Relaxed structures: HfZrTi2S8

In a sheet of HfZrTi2S8, one Ti atom in 6 was replaced by Sc, Sn or Sb. All runs used one cell of 36 atoms, in which the atoms and the in-plane lattice relaxed.

A sheet of HfZrTi2S8, relaxed in r2SCAN:
36
Lattice="10.6774 0 0 0 12.3081 0 0 0 15.9171" pbc="T T F"
S 1.78 5.037 6.521
S 5.339 5.037 6.521
S 8.898 5.037 6.521
S 1.78 11.226 6.526
S 5.339 11.226 6.526
S 8.898 11.226 6.526
S 0 2.111 6.567
S 3.559 2.111 6.567
S 7.118 2.111 6.567
S 0 8.291 6.56
S 3.559 8.291 6.56
S 7.118 8.291 6.56
Hf 0 0 7.959
Hf 3.559 0 7.959
Hf 7.118 0 7.959
Ti 1.78 3.066 7.963
Ti 5.339 3.066 7.963
Ti 8.898 3.066 7.963
Zr 0 6.154 7.959
Zr 3.559 6.154 7.959
Zr 7.118 6.154 7.959
Ti 1.78 9.242 7.954
Ti 5.339 9.242 7.954
Ti 8.898 9.242 7.954
S 0 10.198 9.35
S 3.559 10.198 9.35
S 7.118 10.198 9.35
S 1.78 1.083 9.391
S 5.339 1.083 9.391
S 8.898 1.083 9.391
S 0 4.017 9.358
S 3.559 4.017 9.358
S 7.118 4.017 9.358
S 1.78 7.271 9.396
S 5.339 7.271 9.396
S 8.898 7.271 9.396

A sheet of HfZrTi2S8, relaxed in PBEsol:
36
Lattice="10.5076 0 0 0 12.1036 0 0 0 15.9171" pbc="T T F"
S 1.751 4.951 6.507
S 5.254 4.951 6.507
S 8.756 4.951 6.507
S 0 8.156 6.55
S 3.503 8.156 6.55
S 7.005 8.156 6.55
S 1.751 11.034 6.51
S 5.254 11.034 6.51
S 8.756 11.034 6.51
S 0 2.081 6.556
S 3.503 2.081 6.556
S 7.005 2.081 6.556
Hf 0 0 7.959
Hf 3.503 0 7.959
Hf 7.005 0 7.959
Ti 1.751 3.017 7.962
Ti 5.254 3.017 7.962
Ti 8.756 3.017 7.962
Zr 0 6.052 7.959
Zr 3.503 6.052 7.959
Zr 7.005 6.052 7.959
Ti 1.751 9.086 7.955
Ti 5.254 9.086 7.955
Ti 8.756 9.086 7.955
S 1.751 1.069 9.407
S 5.254 1.069 9.407
S 8.756 1.069 9.407
S 0 3.948 9.368
S 3.503 3.948 9.368
S 7.005 3.948 9.368
S 1.751 7.152 9.41
S 5.254 7.152 9.41
S 8.756 7.152 9.41
S 0 10.022 9.362
S 3.503 10.022 9.362
S 7.005 10.022 9.362

Sc substituting for Ti in a sheet of HfZrTi2S8, 1 in 6, relaxed in r2SCAN:
36
Lattice="10.7049 0 0 0 12.3259 0 0 0 15.9171" pbc="T T F"
S 3.669 2.054 6.538
S 10.604 2.054 6.538
S 5.364 5.049 6.503
S 8.909 5.049 6.503
S 1.784 5.159 6.468
S 1.784 11.239 6.534
S 5.362 11.232 6.535
S 8.911 11.232 6.535
S 7.137 2.105 6.574
S 3.576 8.328 6.555
S 7.137 8.302 6.556
S 10.697 8.328 6.555
Zr -0.001 6.157 7.939
Zr 3.569 6.157 7.939
Hf 3.57 0.003 7.977
Hf 7.137 0.002 7.968
Hf 10.703 0.003 7.977
Sc 1.784 3.07 7.959
Ti 5.342 3.073 7.961
Ti 8.931 3.073 7.961
Zr 7.137 6.161 7.958
Ti 1.784 9.254 7.953
Ti 5.35 9.254 7.956
Ti 8.923 9.254 7.956
S 1.784 0.979 9.438
S 5.361 1.078 9.409
S 8.912 1.078 9.409
S 7.137 4.027 9.351
S 3.672 4.083 9.384
S 10.602 4.083 9.384
S 1.784 7.285 9.387
S 5.36 7.291 9.39
S 8.914 7.291 9.39
S 3.575 10.19 9.355
S 7.137 10.213 9.358
S 10.698 10.19 9.355

Sc substituting for Ti in a sheet of HfZrTi2S8, 1 in 6, relaxed in PBEsol:
36
Lattice="10.5314 0 0 0 12.116 0 0 0 15.9171" pbc="T T F"
S 3.608 2.027 6.525
S 10.433 2.027 6.525
S 5.279 4.963 6.494
S 8.762 4.963 6.494
S 1.755 5.067 6.454
S 3.517 8.189 6.545
S 7.021 8.162 6.548
S 10.525 8.189 6.545
S 1.755 11.043 6.517
S 5.274 11.036 6.515
S 8.768 11.036 6.515
S 7.021 2.078 6.56
Zr 3.513 6.052 7.941
Zr 10.528 6.052 7.941
Hf 3.513 0.002 7.972
Hf 10.529 0.002 7.972
Sc 1.755 3.019 7.959
Ti 5.262 3.019 7.963
Ti 8.78 3.019 7.963
Zr 7.021 6.06 7.961
Ti 1.755 9.092 7.956
Ti 5.26 9.093 7.957
Ti 8.782 9.093 7.957
Hf 7.021 12.111 7.961
S 5.276 1.064 9.42
S 8.766 1.064 9.42
S 3.61 4.011 9.397
S 7.021 3.955 9.365
S 10.432 4.011 9.397
S 1.755 7.163 9.401
S 5.272 7.17 9.407
S 8.77 7.17 9.407
S 3.517 10.012 9.367
S 7.021 10.036 9.368
S 10.525 10.012 9.367
S 1.755 0.968 9.452

Sn substituting for Ti in a sheet of HfZrTi2S8, 1 in 6, relaxed in r2SCAN:
36
Lattice="10.746 0 0 0 12.3804 0 0 0 15.9171" pbc="T T F"
S 1.791 5.176 6.448
S 3.664 2.069 6.543
S 10.664 2.069 6.543
S 5.374 5.057 6.51
S 8.954 5.057 6.51
S 7.164 8.36 6.542
S 7.164 2.1 6.58
S 3.589 8.364 6.557
S 10.739 8.364 6.557
S 1.791 11.293 6.555
S 5.387 11.289 6.553
S 8.941 11.289 6.553
Zr 3.595 6.214 7.937
Zr 7.164 6.226 7.877
Zr 10.733 6.214 7.937
Sn 1.791 3.085 7.961
Ti 5.436 3.089 7.97
Ti 8.893 3.089 7.97
Ti 1.791 9.299 7.95
Ti 5.361 9.296 7.96
Ti 8.967 9.296 7.96
Hf 3.6 12.359 7.982
Hf 7.164 12.353 8.014
Hf 10.728 12.359 7.982
S 7.164 4.068 9.348
S 5.379 1.089 9.403
S 8.949 1.089 9.403
S 3.668 4.093 9.386
S 10.66 4.093 9.386
S 1.791 7.306 9.37
S 5.392 7.311 9.365
S 8.936 7.311 9.365
S 3.587 10.23 9.355
S 7.164 10.241 9.363
S 10.741 10.23 9.355
S 1.791 0.989 9.458

Sn substituting for Ti in a sheet of HfZrTi2S8, 1 in 6, relaxed in PBEsol:
36
Lattice="10.5883 0 0 0 12.1856 0 0 0 15.9171" pbc="T T F"
S 1.765 5.118 6.415
S 3.629 2.029 6.533
S 10.489 2.029 6.533
S 5.292 4.968 6.491
S 8.826 4.968 6.491
S 3.537 8.243 6.546
S 7.059 8.244 6.526
S 10.581 8.243 6.546
S 1.765 11.116 6.549
S 5.312 11.111 6.547
S 8.805 11.111 6.547
S 7.059 2.064 6.571
Zr 3.544 6.115 7.928
Zr 7.059 6.141 7.851
Zr 10.574 6.115 7.928
Ti 1.765 9.148 7.948
Sn 1.765 3.039 7.954
Ti 5.371 3.042 7.973
Ti 8.747 3.042 7.973
Ti 5.275 9.15 7.963
Ti 8.843 9.15 7.963
Hf 3.549 12.163 7.994
Hf 7.059 12.15 8.032
Hf 10.569 12.163 7.994
S 5.299 1.081 9.425
S 8.819 1.081 9.425
S 3.629 4.037 9.395
S 7.059 4.015 9.355
S 10.489 4.037 9.395
S 1.765 7.187 9.375
S 5.321 7.191 9.369
S 8.797 7.191 9.369
S 3.534 10.054 9.37
S 7.059 10.067 9.38
S 10.584 10.054 9.37
S 1.765 0.961 9.487

Sb substituting for Ti in a sheet of HfZrTi2S8, 1 in 6, relaxed in r2SCAN:
36
Lattice="10.7446 0 0 0 12.4128 0 0 0 15.9171" pbc="T T F"
S 1.791 5.195 6.429
S 5.395 5.071 6.493
S 8.931 5.071 6.493
S 3.588 8.409 6.54
S 7.163 8.383 6.546
S 10.738 8.409 6.54
S 3.683 2.075 6.582
S 7.163 2.076 6.559
S 10.643 2.075 6.582
S 1.791 11.337 6.58
S 5.381 11.321 6.565
S 8.946 11.321 6.565
Zr 7.163 6.23 7.893
Zr 3.605 6.255 7.878
Zr 10.721 6.255 7.878
Sb 1.791 3.089 7.973
Ti 5.463 3.096 7.969
Ti 8.863 3.096 7.969
Ti 1.791 9.323 7.955
Ti 5.377 9.318 7.959
Ti 8.949 9.318 7.959
Hf 3.611 12.368 8.023
Hf 7.163 12.394 8.017
Hf 10.715 12.368 8.023
S 3.688 4.109 9.349
S 10.638 4.109 9.349
S 1.791 7.311 9.338
S 5.393 1.092 9.42
S 8.933 1.092 9.42
S 7.163 4.107 9.374
S 5.378 7.328 9.354
S 8.948 7.328 9.354
S 3.587 10.24 9.369
S 10.739 10.24 9.369
S 7.163 10.263 9.364
S 1.791 0.976 9.478

Sb substituting for Ti in a sheet of HfZrTi2S8, 1 in 6, relaxed in PBEsol:
36
Lattice="10.5852 0 0 0 12.2216 0 0 0 15.9171" pbc="T T F"
S 1.764 5.127 6.396
S 7.057 2.038 6.548
S 5.319 4.98 6.471
S 8.794 4.98 6.471
S 3.535 8.297 6.526
S 7.057 8.264 6.532
S 10.578 8.297 6.526
S 3.649 2.037 6.58
S 10.465 2.037 6.58
S 5.302 11.147 6.56
S 8.812 11.147 6.56
S 1.764 11.168 6.58
Zr 7.057 6.142 7.876
Zr 3.554 6.161 7.855
Zr 10.559 6.161 7.855
Sb 1.764 3.045 7.978
Ti 5.396 3.048 7.97
Ti 8.718 3.048 7.97
Ti 1.764 9.179 7.961
Ti 5.293 9.172 7.959
Ti 8.821 9.172 7.959
Hf 3.56 12.176 8.041
Hf 7.057 12.192 8.033
Hf 10.553 12.176 8.041
S 1.764 7.187 9.334
S 5.316 1.088 9.444
S 8.798 1.088 9.444
S 3.654 4.061 9.352
S 7.057 4.056 9.386
S 10.459 4.061 9.352
S 5.298 7.21 9.355
S 8.815 7.21 9.355
S 3.533 10.064 9.385
S 7.057 10.092 9.379
S 10.58 10.064 9.385
S 1.764 0.95 9.511
